Relaxed structures: Si5GeN8

The amount of C in Si5GeN8 was varied, by putting it in place of one N atom (site 8 of 8) in cells of 28 and 14 atoms. In each cell the atoms and the lattice relaxed.

C substituting for N (site 8 of 8) in Si5GeN8 (Pm), 6.25% C, spin-polarized, relaxed in r2SCAN (VASP):
28
Lattice="0 0 5.902 7.6637 0.0005 0 -3.8315 6.7145 -2.951" pbc="T T T"
N -1.434 6.59 -2.218
N 1.394 2.028 -0.738
Si -0.201 2.73 -0.738
N 0.061 4.447 -0.738
N 4.813 4.43 -0.738
Si 1.631 5.191 -0.738
Ge -1.394 5.551 -0.738
Si 2.227 1.59 0.737
N -1.012 2.225 0.739
Si 4.02 3.961 0.736
N 2.45 4.693 0.728
N -1.434 6.59 0.742
Si 5.225 1.206 0.772
N 3.825 2.244 0.757
N 5.269 0.224 2.213
N 1.395 2.019 2.213
Si -0.201 2.701 2.213
N 0.035 4.406 2.213
N 4.801 4.435 2.213
Si 1.612 5.099 2.213
Ge -1.401 5.539 2.213
Si 5.225 1.206 3.654
Si 2.227 1.59 3.69
N -1.012 2.225 3.688
N 3.825 2.244 3.669
Si 4.02 3.961 3.691
N 2.45 4.693 3.698
C 5.237 0.197 5.164

C substituting for N (site 8 of 8) in Si5GeN8 (Pm), 6.25% C, spin-polarized, relaxed in PBEsol (GPAW):
28
Lattice="0 0 5.931 7.7032 0.0006 0 -3.8511 6.7519 -2.9655" pbc="T T T"
N -1.435 6.642 -2.228
N 1.394 2.049 -0.741
Si -0.218 2.745 -0.741
N 0.063 4.469 -0.741
N 4.854 4.452 -0.741
Si 1.644 5.21 -0.741
Ge -1.391 5.591 -0.741
Si 2.234 1.615 0.74
N -1.031 2.232 0.742
Si 4.055 3.982 0.741
N 2.471 4.712 0.732
N -1.435 6.642 0.745
Si 5.24 1.197 0.772
N 3.846 2.259 0.764
N 5.29 0.213 2.224
N 1.394 2.04 2.224
Si -0.219 2.713 2.224
N 0.036 4.425 2.224
N 4.841 4.461 2.224
Si 1.625 5.122 2.224
Ge -1.395 5.58 2.224
Si 5.24 1.197 3.677
Si 2.234 1.615 3.708
N -1.031 2.232 3.707
N 3.846 2.259 3.685
Si 4.055 3.982 3.708
N 2.471 4.712 3.717
C 5.251 0.185 5.19

C substituting for N (site 8 of 8) in Si5GeN8 (Pm), 12.5% C, spin-polarized, relaxed in r2SCAN (VASP):
14
Lattice="0 0 2.9702 -7.6673 0.0126 0 3.8449 -6.7669 0" pbc="T T T"
Si 1.398 -5.513 0.743
Si -1.601 -5.165 0.743
N -4.833 -4.491 0.743
N -0.012 -4.486 0.743
Si 0.189 -2.77 0.743
N -1.384 -2.059 0.743
N -5.249 -0.12 0.743
C 1.439 -6.544 2.228
N -2.437 -4.741 2.228
Si -4.024 -4.019 2.228
N -3.786 -2.307 2.228
N 0.975 -2.294 2.228
Si -2.208 -1.599 2.228
Ge -5.224 -1.173 2.228

C substituting for N (site 8 of 8) in Si5GeN8 (Pm), 12.5% C, spin-polarized, relaxed in PBEsol (GPAW):
14
Lattice="0 0 2.9844 -7.7041 0.0145 0 3.8649 -6.8031 0" pbc="T T T"
Si 1.393 -5.562 0.746
Si -1.612 -5.175 0.746
N -4.87 -4.516 0.746
N -0.011 -4.506 0.746
Si 0.206 -2.784 0.746
N -1.382 -2.076 0.746
N -5.267 -0.105 0.746
C 1.436 -6.591 2.238
N -2.457 -4.758 2.238
Si -4.059 -4.041 2.238
N -3.801 -2.323 2.238
N 0.996 -2.305 2.238
Si -2.212 -1.61 2.238
Ge -5.234 -1.168 2.238
